Relaxed structures: SiC

One point defect at a time was put into SiC: C-on-Si antisite (site 1 of 2); C-on-Si antisite (site 2 of 2). The perfect cell has 32 atoms. Its lattice was held, and the atoms relaxed.

A neutral C-on-Si antisite (site 1 of 2) in SiC (P63mc), 32-atom cell, relaxed in PBE (GPAW):
{"group": "P3m1", "cell": {"a": 6.198, "c": 10.145}, "sites": [["C", "1a", 0, 0, 0.7704], ["C", "1a", 0, 0, 0.936], ["C", "1b", "1/3", "2/3", 0.2423], ["C", "1c", "2/3", "1/3", 0.0015], ["C", "1c", "2/3", "1/3", 0.4997], ["C", "3d", 0.1516, 0.3032, 0.9936], ["C", "3d", 0.1656, 0.3312, 0.503], ["C", "3d", 0.3329, 0.1665, 0.2502], ["C", "3d", 0.5008, 0.0015, 0.7496], ["Si", "1b", "1/3", "2/3", 0.4383], ["Si", "1c", "2/3", "1/3", 0.1887], ["Si", "1c", "2/3", "1/3", 0.6867], ["Si", "3d", 0.1635, 0.3269, 0.1838], ["Si", "3d", 0.1653, 0.3306, 0.6931], ["Si", "3d", 0.3326, 0.1663, 0.4383], ["Si", "3d", 0.5023, 0.0046, 0.9365]]}

A neutral C-on-Si antisite (site 2 of 2) in SiC (P63mc), 32-atom cell, relaxed in PBE (GPAW):
{"group": "P3m1", "cell": {"a": 6.198, "c": 10.145}, "sites": [["C", "1a", 0, 0, 0.2497], ["C", "1b", "1/3", "2/3", 0.0022], ["C", "1b", "1/3", "2/3", 0.5216], ["C", "1b", "1/3", "2/3", 0.6853], ["C", "1c", "2/3", "1/3", 0.7488], ["C", "3d", 0.0021, 0.501, 0.2522], ["C", "3d", 0.1817, 0.3635, 0.7434], ["C", "3d", 0.3325, 0.1662, 0.998], ["C", "3d", 0.3331, 0.1666, 0.5003], ["Si", "1a", 0, 0, 0.4379], ["Si", "1b", "1/3", "2/3", 0.1886], ["Si", "1c", "2/3", "1/3", 0.9365], ["Si", "3d", 0.0029, 0.5015, 0.4427], ["Si", "3d", 0.1696, 0.3392, 0.9346], ["Si", "3d", 0.3328, 0.1664, 0.1881], ["Si", "3d", 0.3365, 0.1683, 0.6865]]}
